Relaxed structures: CSe

Hydrostatic pressure was applied to CSe. The atoms and the lattice relaxed at each pressure.

CSe (Pnma), relaxed in rVV10 (our DFT code):
{"group": "Pnma", "cell": {"a": 7.838, "b": 6.492, "c": 4.021}, "sites": [["C", "4c", 0.0591, 0.25, 0.6857], ["Se", "4c", 0.2113, 0.25, 0.3882]]}

CSe (Pnma), relaxed in vdW-DF2 (VASP):
{"group": "Pnma", "cell": {"a": 8.355, "b": 6.882, "c": 4.325}, "sites": [["C", "4c", 0.0561, 0.25, 0.6394], ["Se", "4c", 0.2105, 0.25, 0.384]]}

CSe (Pnma), at 0.5 GPa, relaxed in rVV10 (our DFT code):
{"group": "Pnma", "cell": {"a": 7.723, "b": 6.358, "c": 3.936}, "sites": [["C", "4c", 0.0552, 0.25, 0.684], ["Se", "4c", 0.2104, 0.25, 0.3814]]}

CSe (Pnma), at 1 GPa, relaxed in r2SCAN+D3(BJ) (our DFT code) (doubtful):
{"group": "Pnma", "cell": {"a": 7.732, "b": 6.25, "c": 3.932}, "sites": [["C", "4c", 0.0521, 0.25, 0.6657], ["Se", "4c", 0.2072, 0.25, 0.371]]}

CSe (Pnma), at 1 GPa, relaxed in rVV10 (our DFT code):
{"group": "Pnma", "cell": {"a": 7.63, "b": 6.258, "c": 3.87}, "sites": [["C", "4c", 0.0526, 0.25, 0.6841], ["Se", "4c", 0.21, 0.25, 0.3763]]}

CSe (Pnma), at 1 GPa, relaxed in vdW-DF2 (VASP):
{"group": "Pnma", "cell": {"a": 8.069, "b": 6.534, "c": 4.146}, "sites": [["C", "4c", 0.0514, 0.25, 0.6479], ["Se", "4c", 0.2084, 0.25, 0.3755]]}

CSe (Pnma), at 1 GPa, relaxed in HSE06+D3 (VASP):
{"group": "Pnma", "cell": {"a": 7.991, "b": 6.543, "c": 4.088}, "sites": [["C", "4c", 0.0553, 0.25, 0.6651], ["Se", "4c", 0.2103, 0.25, 0.3956]]}

CSe (Pnma), at 1.5 GPa, relaxed in r2SCAN+D3(BJ) (our DFT code) (doubtful):
{"group": "Pnma", "cell": {"a": 7.629, "b": 6.155, "c": 3.862}, "sites": [["C", "4c", 0.0503, 0.25, 0.67], ["Se", "4c", 0.2066, 0.25, 0.3681]]}

CSe (Pnma), at 1.5 GPa, relaxed in rVV10 (our DFT code):
{"group": "Pnma", "cell": {"a": 7.551, "b": 6.177, "c": 3.815}, "sites": [["C", "4c", 0.0505, 0.25, 0.6859], ["Se", "4c", 0.2093, 0.25, 0.3728]]}

CSe (Pnma), at 1.5 GPa, relaxed in vdW-DF2 (VASP):
{"group": "Pnma", "cell": {"a": 7.974, "b": 6.428, "c": 4.084}, "sites": [["C", "4c", 0.05, 0.25, 0.6509], ["Se", "4c", 0.2083, 0.25, 0.3733]]}

CSe (Pnma), at 1.5 GPa, relaxed in HSE06+D3 (VASP):
{"group": "Pnma", "cell": {"a": 7.854, "b": 6.393, "c": 3.995}, "sites": [["C", "4c", 0.0543, 0.25, 0.6673], ["Se", "4c", 0.2107, 0.25, 0.3886]]}
